Relaxed structures: Ti4PdAg

In Ti4PdAg, every Pd atom was replaced by Ni, Cu, Pt or Au. Each began in the structure of Ti4PdAg, and the atoms and the lattice relaxed within its symmetry.

Ti4PdAg (Cmmm), relaxed in LDA (VASP):
{"group": "Cmmm", "cell": {"a": 4.066, "b": 11.32, "c": 4.067}, "sites": [["Ag", "2c", 0, 0.5, 0.5], ["Pd", "2a", 0, 0, 0], ["Ti", "4i", 0, 0.3318, 0], ["Ti", "4j", 0, 0.1687, 0.5]]}

Ti4PdAg (Cmmm), relaxed in OFR2 (VASP):
{"group": "Cmmm", "cell": {"a": 4.128, "b": 11.413, "c": 4.133}, "sites": [["Ag", "2c", 0, 0.5, 0.5], ["Pd", "2a", 0, 0, 0], ["Ti", "4i", 0, 0.3323, 0], ["Ti", "4j", 0, 0.1685, 0.5]]}

Ti4PdAg (Cmmm), relaxed in r2SCAN+rVV10 (our DFT code):
{"group": "Cmmm", "cell": {"a": 4.137, "b": 11.454, "c": 4.141}, "sites": [["Ag", "2c", 0, 0.5, 0.5], ["Pd", "2a", 0, 0, 0], ["Ti", "4i", 0, 0.3322, 0], ["Ti", "4j", 0, 0.1686, 0.5]]}

Ti4NiAg (Cmmm), relaxed in PBEsol (our DFT code):
{"group": "Cmmm", "cell": {"a": 4.105, "b": 10.952, "c": 4.121}, "sites": [["Ag", "2c", 0, 0.5, 0.5], ["Ni", "2a", 0, 0, 0], ["Ti", "4i", 0, 0.3358, 0], ["Ti", "4j", 0, 0.165, 0.5]]}

Ti4NiAg (Cmmm), relaxed in r2SCAN+rVV10 (our DFT code):
{"group": "Cmmm", "cell": {"a": 4.124, "b": 11.009, "c": 4.141}, "sites": [["Ag", "2c", 0, 0.5, 0.5], ["Ni", "2a", 0, 0, 0], ["Ti", "4i", 0, 0.3361, 0], ["Ti", "4j", 0, 0.1649, 0.5]]}

Ti4NiAg (Cmmm), relaxed in HSE06 (our DFT code):
{"group": "Cmmm", "cell": {"a": 4.106, "b": 11.205, "c": 4.12}, "sites": [["Ag", "2c", 0, 0.5, 0.5], ["Ni", "2a", 0, 0, 0], ["Ti", "4i", 0, 0.3339, 0], ["Ti", "4j", 0, 0.1669, 0.5]]}

Ti4NiAg (Cmmm), relaxed in HISS+SOC (our DFT code):
{"group": "Cmmm", "cell": {"a": 4.089, "b": 11.227, "c": 4.1}, "sites": [["Ag", "2c", 0, 0.5, 0.5], ["Ni", "2a", 0, 0, 0], ["Ti", "4i", 0, 0.3336, 0], ["Ti", "4j", 0, 0.1673, 0.5]]}

Ti4CuAg (Cmmm), relaxed in r2SCAN (our DFT code):
{"group": "Cmmm", "cell": {"a": 4.15, "b": 11.275, "c": 4.15}, "sites": [["Ag", "2c", 0, 0.5, 0.5], ["Cu", "2a", 0, 0, 0], ["Ti", "4i", 0, 0.3332, 0], ["Ti", "4j", 0, 0.167, 0.5]]}

Ti4CuAg (Cmmm), relaxed in PBEsol (our DFT code):
{"group": "Cmmm", "cell": {"a": 4.101, "b": 11.257, "c": 4.098}, "sites": [["Ag", "2c", 0, 0.5, 0.5], ["Cu", "2a", 0, 0, 0], ["Ti", "4i", 0, 0.3329, 0], ["Ti", "4j", 0, 0.1673, 0.5]]}

Ti4CuAg (Cmmm), relaxed in r2SCAN+rVV10 (our DFT code):
{"group": "Cmmm", "cell": {"a": 4.138, "b": 11.229, "c": 4.138}, "sites": [["Ag", "2c", 0, 0.5, 0.5], ["Cu", "2a", 0, 0, 0], ["Ti", "4i", 0, 0.3334, 0], ["Ti", "4j", 0, 0.1667, 0.5]]}

Ti4CuAg (Cmmm), relaxed in HSE06 (our DFT code):
{"group": "Cmmm", "cell": {"a": 4.147, "b": 11.355, "c": 4.143}, "sites": [["Ag", "2c", 0, 0.5, 0.5], ["Cu", "2a", 0, 0, 0], ["Ti", "4i", 0, 0.3312, 0], ["Ti", "4j", 0, 0.1687, 0.5]]}

Ti4CuAg (Cmmm), relaxed in HISS+SOC (our DFT code):
{"group": "Cmmm", "cell": {"a": 4.139, "b": 11.317, "c": 4.136}, "sites": [["Ag", "2c", 0, 0.5, 0.5], ["Cu", "2a", 0, 0, 0], ["Ti", "4i", 0, 0.331, 0], ["Ti", "4j", 0, 0.1689, 0.5]]}

Ti4PtAg (Cmmm), relaxed in PBEsol (our DFT code):
{"group": "Cmmm", "cell": {"a": 4.389, "b": 9.967, "c": 4.386}, "sites": [["Ag", "2c", 0, 0.5, 0.5], ["Pt", "2a", 0, 0, 0], ["Ti", "4i", 0, 0.3329, 0], ["Ti", "4j", 0, 0.1654, 0.5]]}

Ti4PtAg (Cmmm), relaxed in r2SCAN+rVV10 (our DFT code):
{"group": "Cmmm", "cell": {"a": 4.383, "b": 10.142, "c": 4.382}, "sites": [["Ag", "2c", 0, 0.5, 0.5], ["Pt", "2a", 0, 0, 0], ["Ti", "4i", 0, 0.3335, 0], ["Ti", "4j", 0, 0.1654, 0.5]]}

Ti4PtAg (Cmmm), relaxed in HSE06 (our DFT code) (doubtful: it relaxed to a cell whose proportions differ from the given one's by over 8%):
{"group": "Cmmm", "cell": {"a": 4.258, "b": 10.816, "c": 4.273}, "sites": [["Ag", "2c", 0, 0.5, 0.5], ["Pt", "2a", 0, 0, 0], ["Ti", "4i", 0, 0.3342, 0], ["Ti", "4j", 0, 0.1676, 0.5]]}

Ti4PtAg (Cmmm), relaxed in HISS+SOC (our DFT code):
{"group": "Cmmm", "cell": {"a": 4.271, "b": 10.643, "c": 4.286}, "sites": [["Ag", "2c", 0, 0.5, 0.5], ["Pt", "2a", 0, 0, 0], ["Ti", "4i", 0, 0.3338, 0], ["Ti", "4j", 0, 0.1671, 0.5]]}

Ti4AuAg (Cmmm), relaxed in PBEsol (our DFT code):
{"group": "Cmmm", "cell": {"a": 4.154, "b": 11.52, "c": 4.15}, "sites": [["Ag", "2c", 0, 0.5, 0.5], ["Au", "2a", 0, 0, 0], ["Ti", "4i", 0, 0.3307, 0], ["Ti", "4j", 0, 0.1703, 0.5]]}

Ti4AuAg (Cmmm), relaxed in LDA (VASP):
{"group": "Cmmm", "cell": {"a": 4.088, "b": 11.529, "c": 4.086}, "sites": [["Ag", "2c", 0, 0.5, 0.5], ["Au", "2a", 0, 0, 0], ["Ti", "4i", 0, 0.3305, 0], ["Ti", "4j", 0, 0.1706, 0.5]]}

Ti4AuAg (Cmmm), relaxed in OFR2 (VASP):
{"group": "Cmmm", "cell": {"a": 4.175, "b": 11.483, "c": 4.174}, "sites": [["Ag", "2c", 0, 0.5, 0.5], ["Au", "2a", 0, 0, 0], ["Ti", "4i", 0, 0.3312, 0], ["Ti", "4j", 0, 0.1699, 0.5]]}

Ti4AuAg (Cmmm), relaxed in r2SCAN+rVV10 (our DFT code):
{"group": "Cmmm", "cell": {"a": 4.187, "b": 11.508, "c": 4.186}, "sites": [["Ag", "2c", 0, 0.5, 0.5], ["Au", "2a", 0, 0, 0], ["Ti", "4i", 0, 0.3312, 0], ["Ti", "4j", 0, 0.17, 0.5]]}

Ti4AuAg (Cmmm), relaxed in HSE06 (our DFT code):
{"group": "Cmmm", "cell": {"a": 4.202, "b": 11.541, "c": 4.196}, "sites": [["Ag", "2c", 0, 0.5, 0.5], ["Au", "2a", 0, 0, 0], ["Ti", "4i", 0, 0.3299, 0], ["Ti", "4j", 0, 0.1713, 0.5]]}

Ti4AuAg (Cmmm), relaxed in HISS+SOC (our DFT code):
{"group": "Cmmm", "cell": {"a": 4.202, "b": 11.435, "c": 4.194}, "sites": [["Ag", "2c", 0, 0.5, 0.5], ["Au", "2a", 0, 0, 0], ["Ti", "4i", 0, 0.3304, 0], ["Ti", "4j", 0, 0.1711, 0.5]]}

Ti4NiAg (Cmmm), held on the lattice of Ti4PdAg, relaxed in r2SCAN (our DFT code):
{"group": "Cmmm", "cell": {"a": 4.151, "b": 11.493, "c": 4.155}, "sites": [["Ag", "2c", 0, 0.5, 0.5], ["Ni", "2a", 0, 0, 0], ["Ti", "4i", 0, 0.3353, 0], ["Ti", "4j", 0, 0.1659, 0.5]]}

Ti4NiAg (Cmmm), held on the lattice of Ti4PdAg, relaxed in PBEsol (our DFT code):
{"group": "Cmmm", "cell": {"a": 4.117, "b": 11.394, "c": 4.119}, "sites": [["Ag", "2c", 0, 0.5, 0.5], ["Ni", "2a", 0, 0, 0], ["Ti", "4i", 0, 0.3351, 0], ["Ti", "4j", 0, 0.1658, 0.5]]}

Ti4NiAg (Cmmm), held on the lattice of Ti4PdAg, relaxed in r2SCAN+rVV10 (our DFT code):
{"group": "Cmmm", "cell": {"a": 4.137, "b": 11.453, "c": 4.141}, "sites": [["Ag", "2c", 0, 0.5, 0.5], ["Ni", "2a", 0, 0, 0], ["Ti", "4i", 0, 0.3355, 0], ["Ti", "4j", 0, 0.1656, 0.5]]}

Ti4NiAg (Cmmm), held on the lattice of Ti4PdAg, relaxed in HSE06 (our DFT code):
{"group": "Cmmm", "cell": {"a": 4.143, "b": 11.539, "c": 4.143}, "sites": [["Ag", "2c", 0, 0.5, 0.5], ["Ni", "2a", 0, 0, 0], ["Ti", "4i", 0, 0.333, 0], ["Ti", "4j", 0, 0.1676, 0.5]]}

Ti4NiAg (Cmmm), held on the lattice of Ti4PdAg, relaxed in HISS+SOC (our DFT code):
{"group": "Cmmm", "cell": {"a": 4.128, "b": 11.551, "c": 4.129}, "sites": [["Ag", "2c", 0, 0.5, 0.5], ["Ni", "2a", 0, 0, 0], ["Ti", "4i", 0, 0.3326, 0], ["Ti", "4j", 0, 0.1681, 0.5]]}
